Relaxed structures: Sn3S4Se2

In Sn3S4Se2, every Sn atom was replaced by V, Ge or Pt. Each began in the structure of Sn3S4Se2, and the atoms and the lattice relaxed within its symmetry.

V3S4Se2 (P-3m1), spin-polarized, relaxed in PBE+D3(BJ) (VASP):
{"group": "P-3m1", "cell": {"a": 3.196, "c": 17.256}, "sites": [["S", "2d", "1/3", "2/3", 0.5839], ["S", "2d", "1/3", "2/3", 0.9241], ["Se", "2d", "1/3", "2/3", 0.2531], ["V", "1b", 0, 0, 0.5], ["V", "2c", 0, 0, 0.1576]]}

Ge3S4Se2 (P-3m1), relaxed in PBE+D3(BJ) (VASP):
{"group": "P-3m1", "cell": {"a": 3.47, "c": 17.514}, "sites": [["Ge", "1b", 0, 0, 0.5], ["Ge", "2c", 0, 0, 0.1612], ["S", "2d", "1/3", "2/3", 0.579], ["S", "2d", "1/3", "2/3", 0.9178], ["Se", "2d", "1/3", "2/3", 0.25]]}

Pt3S4Se2 (P-3m1), relaxed in PBE+D3(BJ) (VASP):
{"group": "P-3m1", "cell": {"a": 3.642, "c": 14.132}, "sites": [["Pt", "1b", 0, 0, 0.5], ["Pt", "2c", 0, 0, 0.1605], ["S", "2d", "1/3", "2/3", 0.5834], ["S", "2d", "1/3", "2/3", 0.924], ["Se", "2d", "1/3", "2/3", 0.2544]]}

V3S4Se2 (P-3m1), held on the lattice of Sn3S4Se2, spin-polarized, relaxed in PBE+D3(BJ) (VASP):
{"group": "P-3m1", "cell": {"a": 3.725, "c": 17.606}, "sites": [["S", "2d", "1/3", "2/3", 0.5681], ["S", "2d", "1/3", "2/3", 0.8663], ["Se", "2d", "1/3", "2/3", 0.2804], ["V", "1b", 0, 0, 0.5], ["V", "2c", 0, 0, 0.1955]]}
